Computed properties of HfTi3Ge4 (Pmmm)

This crystal was modelled from HfTi3Si4 (Pmm2; itself made from TiSi by substitution) by replacing Si by Ge.

We optimised the atoms and lattice with plane-wave r2SCAN in VASP, keeping the symmetry. We then ran LDA (GPAW) on the result. For comparison we relaxed it with PBEsol (VASP) and the machine-learned potential PET-MAD-S 1.6.

Computing times, on virtual CPUs of a shared Intel Xeon server
Method | k-points | One run
r2SCAN (VASP) | 9×5×8 | not given
r2SCAN (GPAW) | 9×5×8 | 2.5 min on 8 CPUs
PBEsol (VASP) | 9×5×8 | not given
LDA (GPAW) | 9×5×8 | 3.9 min on 2 CPUs
SCAN (GPAW) | 9×5×8 | 3.2 min on 8 CPUs
PET-MAD-S 1.6 | n/a | under 1 s on 1 CPU
One run is the wall time to compute the 8-atom cell from scratch, at fixed geometry with those k-points, plus any analysis of its bands, orbitals and charges, which differs between methods.

The density of states is a broadened average over interpolated bands, and can be 20% or more from the value at the Fermi level itself.

Method | Formation energy (eV/atom) | Volume per atom (Å³) | Density of states at E_F (states/eV per atom)
r2SCAN | −0.483 | 16.73 | 0.43
PBEsol | −0.531 | 16.25 | 0.54
PET-MAD-S 1.6 | −0.464 | 16.54 | n/a
LDA | n/a | n/a | 0.54

It has no band gap in r2SCAN, and the states at the Fermi level are mainly Ti d.

At 0 K, PET-MAD-S 1.6 finds it unstable against strain.

{"space_group": "Pmmm (No. 47)", "abc_angstrom": [3.749, 4.781, 7.469], "angles": [90, 90, 90], "sites": [["Ge", "2q", 0, 0, 0.2593], ["Ge", "2t", 0.5, 0.5, 0.2525], ["Ti", "1g", 0, 0.5, 0.5], ["Ti", "1d", 0.5, 0, 0.5], ["Ti", "1e", 0, 0.5, 0], ["Hf", "1b", 0.5, 0, 0]]}